Trigonal K6OSe2 from first principles

The starting structure is a calculated one from the Alexandria database (agm005717131).

We optimised the atoms and lattice with plane-wave HSE06 in VASP, keeping the symmetry. For comparison we relaxed it with r2SCAN (VASP) and the machine-learned potential MACE-MPA-0.

Computing times, on virtual CPUs of a shared Intel Xeon server
Method | k-points | One run
HSE06 (VASP) | 2×2×2 | 6.6 min on 2 CPUs
r2SCAN (VASP) | 4×4×4 | 4 min on 1 CPU
LAK (VASP) | 4×4×4 | 5.1 min on 2 CPUs
TASK (VASP) | 4×4×4 | 4 min on 1 CPU
DSH (VASP) | 2×2×3 | 6.3 min on 2 CPUs
HSE06+BSE (VASP) | 4×4×5 | 21 min on 16 CPUs
MACE-MPA-0 | n/a | under 1 s on 1 CPU
One run is the wall time to compute the 9-atom cell from scratch, at fixed geometry with those k-points, plus any analysis of its bands, orbitals and charges, which differs between methods. One run of DSH (VASP) leaves out the run for its permittivity. Semilocal runs correct the energies, forces and stresses of HSE06 (VASP) for a coarse k-mesh, and a single run's time leaves them out. The time of a method with +BSE in its name includes its semilocal bands and screening, but not the run whose gap it borrows.

A machine-learned potential finds that this structure, once disturbed, distorts and gains at least 8 meV per atom. Optical values are for the mean permittivity over polarisations, from direct transitions, broadened by 0.1 eV or more, and lack excitons, local fields and phonons. They have a k-mesh of their own (6×6×6), which can leave them a few per cent off. For HSE06 they come from its own bands, often on a coarser mesh. The onset of absorption is not the band gap. In tests on known crystals, it was typically 23% too low in PBEsol and 8% too low in r2SCAN, but 9% too high with the hybrid HSE06. The HSE06 k-mesh is coarse, which can put its gap about 0.1 eV off.

The crystal is trigonal (P-3m1). Its primitive cell in extended XYZ format, in Å:
9
Lattice="6.414 0 -3.7032 -6.414 0 -3.7032 0 5.5208 0" pbc="T T T"
O 0 0 0
K -4.167 1.264 -3.703
K 4.167 4.257 -3.703
K -1.123 1.264 -1.946
K 1.123 4.257 -5.46
K -1.123 1.264 -5.46
K 1.123 4.257 -1.946
Se -2.138 4.07 -3.703
Se 2.138 1.451 -3.703

At 0 K, MACE-MPA-0 finds it unstable, with imaginary vibration at the zone centre (down to 40i cm⁻¹).

Property | Method and value
Band gap (eV) | HSE06 gives 2.71, r2SCAN gives 2.11
Formation energy (eV/atom) | HSE06 gives −1.112, r2SCAN gives −1.251, MACE-MPA-0 gives −1.071
Volume per atom (Å³) | HSE06 gives 29.14, r2SCAN gives 28.64, MACE-MPA-0 gives 29.44
Onset of strong absorption (10 per μm), in eV | HSE06 gives 3.86, r2SCAN gives 3.24

In HSE06 the gap is direct; the valence edge is mainly O p and Se p; the conduction edge is mainly K s and Se s. TASK in the program VASP disagrees on the band gap, giving 4.34 eV. The hybrid DSH in the program VASP disagrees on the band gap, giving 3.86 eV. Excitons were added by the Bethe-Salpeter equation (HSE06+BSE, in VASP), on r2SCAN bands moved rigidly to the gap of HSE06. In tests, such excitons' binding energies lay 10 to 90% above those of published calculations. The ions are held still. In a polar crystal their screening weakens the real binding, at times severalfold if it is well under 1 eV. HSE06's gap is often 1 to 3 eV too narrow in a wide-gap crystal, and about 1 eV in a thin film, which puts the excitons too low by as much, and an index up to 15% too high. In HSE06+BSE, the lowest direct exciton's binding energy is 0.69 eV and the lowest bright exciton's energy is 2.02 eV. The binding energy counts from the smallest direct gap, and that exciton is bright.